K4SnI6 (Pbam)

This crystal was modelled from Tl4PbI6 (Pbam) by replacing Tl by K, then replacing Pb by Sn.

How was it computed?
We optimised the atoms and lattice with plane-wave PBEsol in VASP, keeping the symmetry. We then ran the hybrid PBE0 (VASP) on the result.

Computing times, on virtual CPUs of a shared server
Method | k-points | One run
PBEsol (VASP) | 2×1×5 | 4.6 min on 6 CPUs
LAK (VASP) | 2×1×5 | 31 min on 12 CPUs
PBE0 (VASP) | 1×1×3 | 6 min on 4 CPUs
One run is the wall time to compute the 22-atom cell from scratch, at fixed geometry with those k-points, plus any analysis of its bands, orbitals and charges, which differs between methods.

The PBE0 k-mesh misses a band edge, which was reached by a step of 0.19 eV along the PBEsol bands. Spin-orbit coupling is left out of the properties listed below, though the crystal holds I. The formation energy's elemental references include the I2 molecule.

What does the calculation predict?
Band gap (eV): PBEsol gives 2.53, PBE0 gives 4.02
Formation energy (eV/atom): PBEsol gives −1.352
Volume per atom (Å³): PBEsol gives 40.19

In PBEsol the gap is indirect; the valence edge is mainly I p and Sn s; the conduction edge is mainly Sn p. Local-orbital PBE in the program CP2K disagrees on the volume per atom, giving 43.65 Å³.

What is known of its stability?
At 0 K, the machine-learned potential PET-OMat-S+D3(BJ) finds no imaginary vibration in a supercell of 44 atoms.

Where are the atoms?
The crystal is orthorhombic (Pbam). Its primitive cell in fractional coordinates:
a, b, c = 9.844, 20.043, 4.482 Å; α, β, γ = 90°, 90°, 90°
I 0.555 0.2132 0
I 0.445 0.7868 0
I 0.055 0.2868 0
I 0.945 0.7132 0
I 0.4478 0.3913 0.5
I 0.5522 0.6087 0.5
I 0.9478 0.1087 0.5
I 0.0522 0.8913 0.5
I 0.8076 0.4526 0
I 0.1924 0.5474 0
I 0.6924 0.9526 0
I 0.3076 0.0474 0
K 0.3944 0.9164 0.5
K 0.6056 0.0836 0.5
K 0.7651 0.2988 0.5
K 0.2349 0.7012 0.5
K 0.2651 0.2012 0.5
K 0.7349 0.7988 0.5
K 0.1056 0.4164 0.5
K 0.8944 0.5836 0.5
Sn 0 0 0
Sn 0.5 0.5 0